Relaxed structures: Ti2Pd2GaSb

In Ti2Pd2GaSb at 2.5 GPa, every Ga atom was replaced by Al or In. Each began in the structure of Ti2Pd2GaSb, and the atoms and the lattice relaxed at 2.5 GPa within its symmetry.

Ti2Pd2GaSb (Ama2), at 2.5 GPa, relaxed in HSE06 (VASP):
{"group": "Ama2", "cell": {"a": 8.483, "b": 8.506, "c": 11.998}, "sites": [["Ga", "4a", 0, 0, 0.0066], ["Ga", "4b", 0.25, 0.2475, 0.2555], ["Pd", "4b", 0.25, 0.0021, 0.1285], ["Pd", "4b", 0.25, 0.4962, 0.133], ["Pd", "8c", 0.0028, 0.2545, 0.3808], ["Sb", "4a", 0, 0, 0.5046], ["Sb", "4b", 0.25, 0.2513, 0.7554], ["Ti", "4a", 0, 0, 0.2505], ["Ti", "4a", 0, 0, 0.761], ["Ti", "4b", 0.25, 0.2395, 0.0118], ["Ti", "4b", 0.25, 0.2595, 0.4996]]}

Ti2Pd2GaSb (Ama2), at 2.5 GPa, relaxed in SG4 (VASP):
{"group": "Ama2", "cell": {"a": 8.459, "b": 8.479, "c": 11.952}, "sites": [["Ga", "4a", 0, 0, 0.0064], ["Ga", "4b", 0.25, 0.248, 0.2556], ["Pd", "4b", 0.25, 0.0028, 0.1286], ["Pd", "4b", 0.25, 0.4961, 0.133], ["Pd", "8c", 0.0034, 0.2544, 0.3808], ["Sb", "4a", 0, 0, 0.5047], ["Sb", "4b", 0.25, 0.2512, 0.7555], ["Ti", "4a", 0, 0, 0.2508], ["Ti", "4a", 0, 0, 0.7606], ["Ti", "4b", 0.25, 0.2404, 0.0109], ["Ti", "4b", 0.25, 0.2592, 0.5006]]}

Ti2Pd2AlSb (Ama2), at 2.5 GPa, relaxed in HSE06 (VASP):
{"group": "Ama2", "cell": {"a": 8.487, "b": 8.517, "c": 12.026}, "sites": [["Al", "4a", 0, 0, 0.0066], ["Al", "4b", 0.25, 0.2478, 0.2555], ["Pd", "4b", 0.25, 0.0043, 0.1277], ["Pd", "4b", 0.25, 0.4944, 0.1339], ["Pd", "8c", 0.0047, 0.2563, 0.3808], ["Sb", "4a", 0, 0, 0.5042], ["Sb", "4b", 0.25, 0.2521, 0.7553], ["Ti", "4a", 0, 0, 0.2514], ["Ti", "4a", 0, 0, 0.7601], ["Ti", "4b", 0.25, 0.2411, 0.011], ["Ti", "4b", 0.25, 0.2575, 0.5008]]}

Ti2Pd2AlSb (Ama2), at 2.5 GPa, relaxed in PBEsol (VASP):
{"group": "Ama2", "cell": {"a": 8.473, "b": 8.499, "c": 11.993}, "sites": [["Al", "4a", 0, 0, 0.0064], ["Al", "4b", 0.25, 0.2483, 0.2556], ["Pd", "4b", 0.25, 0.0052, 0.1277], ["Pd", "4b", 0.25, 0.4944, 0.1339], ["Pd", "8c", 0.0054, 0.2562, 0.3808], ["Sb", "4a", 0, 0, 0.5043], ["Sb", "4b", 0.25, 0.2521, 0.7555], ["Ti", "4a", 0, 0, 0.2518], ["Ti", "4a", 0, 0, 0.7596], ["Ti", "4b", 0.25, 0.2423, 0.0101], ["Ti", "4b", 0.25, 0.257, 0.5018]]}

Ti2Pd2AlSb (Ama2), at 2.5 GPa, relaxed in r2SCAN (VASP):
{"group": "Ama2", "cell": {"a": 8.527, "b": 8.56, "c": 12.077}, "sites": [["Al", "4a", 0, 0, 0.0064], ["Al", "4b", 0.25, 0.2482, 0.2556], ["Pd", "4b", 0.25, 0.0052, 0.1275], ["Pd", "4b", 0.25, 0.4938, 0.1342], ["Pd", "8c", 0.0056, 0.2568, 0.3808], ["Sb", "4a", 0, 0, 0.5042], ["Sb", "4b", 0.25, 0.2521, 0.7554], ["Ti", "4a", 0, 0, 0.2514], ["Ti", "4a", 0, 0, 0.76], ["Ti", "4b", 0.25, 0.2415, 0.0107], ["Ti", "4b", 0.25, 0.2576, 0.5012]]}

Ti2Pd2AlSb (Ama2), at 2.5 GPa, relaxed in SG4 (VASP):
{"group": "Ama2", "cell": {"a": 8.471, "b": 8.495, "c": 11.989}, "sites": [["Al", "4a", 0, 0, 0.0064], ["Al", "4b", 0.25, 0.2484, 0.2556], ["Pd", "4b", 0.25, 0.0049, 0.1278], ["Pd", "4b", 0.25, 0.4948, 0.1337], ["Pd", "8c", 0.0051, 0.2559, 0.3808], ["Sb", "4a", 0, 0, 0.5044], ["Sb", "4b", 0.25, 0.252, 0.7555], ["Ti", "4a", 0, 0, 0.2518], ["Ti", "4a", 0, 0, 0.7596], ["Ti", "4b", 0.25, 0.2424, 0.01], ["Ti", "4b", 0.25, 0.2569, 0.5019]]}

Ti2Pd2InSb (Ama2), at 2.5 GPa, relaxed in HSE06 (VASP):
{"group": "Ama2", "cell": {"a": 8.637, "b": 8.639, "c": 12.249}, "sites": [["In", "4a", 0, 0, 0.0055], ["In", "4b", 0.25, 0.2501, 0.2558], ["Pd", "4b", 0.25, 0.0037, 0.6294], ["Pd", "4b", 0.25, 0.4961, 0.6316], ["Pd", "8c", 0.0039, 0.2523, 0.8807], ["Sb", "4a", 0, 0, 0.5055], ["Sb", "4b", 0.25, 0.2502, 0.7556], ["Ti", "4a", 0, 0, 0.2528], ["Ti", "4a", 0, 0, 0.7586], ["Ti", "4b", 0.25, 0.2435, 0.0106], ["Ti", "4b", 0.25, 0.2546, 0.5015]]}

Ti2Pd2InSb (Ama2), at 2.5 GPa, relaxed in PBEsol (VASP):
{"group": "Ama2", "cell": {"a": 8.613, "b": 8.617, "c": 12.204}, "sites": [["In", "4a", 0, 0, 0.0053], ["In", "4b", 0.25, 0.2505, 0.2557], ["Pd", "4b", 0.25, 0.0034, 0.6294], ["Pd", "4b", 0.25, 0.4966, 0.6317], ["Pd", "8c", 0.0034, 0.2523, 0.8807], ["Sb", "4a", 0, 0, 0.5057], ["Sb", "4b", 0.25, 0.2498, 0.7557], ["Ti", "4a", 0, 0, 0.253], ["Ti", "4a", 0, 0, 0.7584], ["Ti", "4b", 0.25, 0.244, 0.0102], ["Ti", "4b", 0.25, 0.2546, 0.5018]]}

Ti2Pd2InSb (Ama2), at 2.5 GPa, relaxed in r2SCAN (VASP):
{"group": "Ama2", "cell": {"a": 8.677, "b": 8.682, "c": 12.298}, "sites": [["In", "4a", 0, 0, 0.0054], ["In", "4b", 0.25, 0.2502, 0.2557], ["Pd", "4b", 0.25, 0.0033, 0.6296], ["Pd", "4b", 0.25, 0.4966, 0.6315], ["Pd", "8c", 0.0034, 0.252, 0.8807], ["Sb", "4a", 0, 0, 0.5055], ["Sb", "4b", 0.25, 0.2501, 0.7556], ["Ti", "4a", 0, 0, 0.2528], ["Ti", "4a", 0, 0, 0.7586], ["Ti", "4b", 0.25, 0.2435, 0.0105], ["Ti", "4b", 0.25, 0.2546, 0.5015]]}

Ti2Pd2InSb (Ama2), at 2.5 GPa, relaxed in SG4 (VASP):
{"group": "Ama2", "cell": {"a": 8.612, "b": 8.615, "c": 12.2}, "sites": [["In", "4a", 0, 0, 0.0052], ["In", "4b", 0.25, 0.2506, 0.2558], ["Pd", "4b", 0.25, 0.0036, 0.6293], ["Pd", "4b", 0.25, 0.4964, 0.6318], ["Pd", "8c", 0.0036, 0.2526, 0.8807], ["Sb", "4a", 0, 0, 0.5057], ["Sb", "4b", 0.25, 0.2498, 0.7557], ["Ti", "4a", 0, 0, 0.2531], ["Ti", "4a", 0, 0, 0.7583], ["Ti", "4b", 0.25, 0.2442, 0.0101], ["Ti", "4b", 0.25, 0.2544, 0.5019]]}
